Relaxed structures: SrMn2N3

Biaxial strain was applied to SrMn2N3 in the (010) plane. Positive strain is tensile. Indices refer to the conventional cell of the ordered crystal (Cmcm). The atoms and the rest of the lattice relaxed, so that the only stress is the imposed one.

SrMn2N3 (Cmcm), -0.75% biaxial strain in the (010) plane, relaxed in r2SCAN (VASP):
{"group": "Cmcm", "cell": {"a": 7.402, "b": 9.555, "c": 4.644}, "sites": [["Mn", "8e", 0.1657, 0.5, 0], ["N", "4c", 0, 0.4111, 0.25], ["N", "8g", 0.2113, 0.0998, 0.25], ["Sr", "4c", 0, 0.1904, 0.75]]}

SrMn2N3 (Cmcm), -0.75% biaxial strain in the (010) plane, relaxed in PBEsol (VASP):
{"group": "Cmcm", "cell": {"a": 7.304, "b": 9.465, "c": 4.632}, "sites": [["Mn", "8e", 0.1678, 0.5, 0], ["N", "4c", 0, 0.4123, 0.25], ["N", "8g", 0.2086, 0.101, 0.25], ["Sr", "4c", 0, 0.1916, 0.75]]}

SrMn2N3 (Cmcm), -1.5% biaxial strain in the (010) plane, relaxed in r2SCAN (VASP):
{"group": "Cmcm", "cell": {"a": 7.346, "b": 9.654, "c": 4.609}, "sites": [["Mn", "8e", 0.1638, 0.5, 0], ["N", "4c", 0, 0.4035, 0.25], ["N", "8g", 0.2123, 0.1002, 0.25], ["Sr", "4c", 0, 0.1938, 0.75]]}

SrMn2N3 (Cmcm), -1.5% biaxial strain in the (010) plane, relaxed in PBEsol (VASP):
{"group": "Cmcm", "cell": {"a": 7.248, "b": 9.519, "c": 4.597}, "sites": [["Mn", "8e", 0.1686, 0.5, 0], ["N", "4c", 0, 0.4106, 0.25], ["N", "8g", 0.2071, 0.1013, 0.25], ["Sr", "4c", 0, 0.1933, 0.75]]}

SrMn2N3 (Cmcm), -2.25% biaxial strain in the (010) plane, relaxed in r2SCAN (VASP):
{"group": "Cmcm", "cell": {"a": 7.29, "b": 9.743, "c": 4.574}, "sites": [["Mn", "8e", 0.1636, 0.5, 0], ["N", "4c", 0, 0.4003, 0.25], ["N", "8g", 0.2117, 0.1005, 0.25], ["Sr", "4c", 0, 0.1961, 0.75]]}

SrMn2N3 (Cmcm), -2.25% biaxial strain in the (010) plane, relaxed in PBEsol (VASP):
{"group": "Cmcm", "cell": {"a": 7.193, "b": 9.583, "c": 4.562}, "sites": [["Mn", "8e", 0.1687, 0.5, 0], ["N", "4c", 0, 0.4076, 0.25], ["N", "8g", 0.2062, 0.1017, 0.25], ["Sr", "4c", 0, 0.1954, 0.75]]}

SrMn2N3 (Cmcm), -2.25% biaxial strain in the (010) plane, other dimensions held, relaxed in r2SCAN (VASP):
{"group": "Cmcm", "cell": {"a": 7.29, "b": 9.496, "c": 4.574}, "sites": [["Mn", "8e", 0.1639, 0.5, 0], ["N", "4c", 0, 0.3991, 0.25], ["N", "8g", 0.2102, 0.1017, 0.25], ["Sr", "4c", 0, 0.1933, 0.75]]}

SrMn2N3 (Cmcm), -2.25% biaxial strain in the (010) plane, other dimensions held, relaxed in PBEsol (VASP):
{"group": "Cmcm", "cell": {"a": 7.193, "b": 9.414, "c": 4.562}, "sites": [["Mn", "8e", 0.1688, 0.5, 0], ["N", "4c", 0, 0.4068, 0.25], ["N", "8g", 0.2052, 0.1026, 0.25], ["Sr", "4c", 0, 0.1938, 0.75]]}
